Computed properties of TaPd2Au6 (C2/m)

The starting structure is a calculated one from the Alexandria database (agm005675329).

We optimised the atoms and lattice with plane-wave r2SCAN in VASP, keeping the symmetry. For comparison we relaxed it with PBEsol (VASP) and the machine-learned potential MACE-MPA-0.

Computing times, on virtual CPUs of a shared Intel Xeon server
Method | k-points | One run
r2SCAN (VASP) | 8×8×5 | not given
r2SCAN (GPAW) | 8×8×5 | 10 min on 8 CPUs
PBEsol (VASP) | 8×8×5 | not given
MS-B86bl (VASP) | 8×8×5 | not given
MACE-MPA-0 | n/a | under 1 s on 1 CPU
One run is the wall time to compute the 9-atom cell from scratch, at fixed geometry with those k-points, plus any analysis of its bands, orbitals and charges, which differs between methods.

The density of states is a broadened average over interpolated bands, and can be 20% or more from the value at the Fermi level itself.

{"space_group": "C2/m (No. 12)", "abc_angstrom": [12.554, 3.948, 6.486], "angles": [90, 108.89, 90], "sites": [["Pd", "4i", 0.5499, 0, 0.3205], ["Ta", "2a", 0, 0, 0], ["Au", "4i", 0.1089, 0, 0.6733], ["Au", "4i", 0.2179, 0, 0.3353], ["Au", "4i", 0.6614, 0, 0.0069]]}

At 0 K, MACE-MPA-0 finds no imaginary vibration in a supercell of 72 atoms.

Property | Method and value
Formation energy (eV/atom) | r2SCAN gives −0.135, PBEsol gives −0.151, MACE-MPA-0 gives −0.118
Volume per atom (Å³) | r2SCAN gives 16.89, PBEsol gives 16.39, MACE-MPA-0 gives 17.26
Bulk modulus (GPa) | MACE-MPA-0 gives 149
Density of states at E_F (states/eV per atom) | r2SCAN gives 0.47, PBEsol gives 0.47

It has no band gap in r2SCAN, and the states at the Fermi level are mainly Au d, Ta d and Pd d. With 11×11×7 k-points in place of 8×8×5, r2SCAN gives a density of states at E_F of 0.52 states/eV per atom. The force field EAM has no result, as it relaxes the parent to another structure.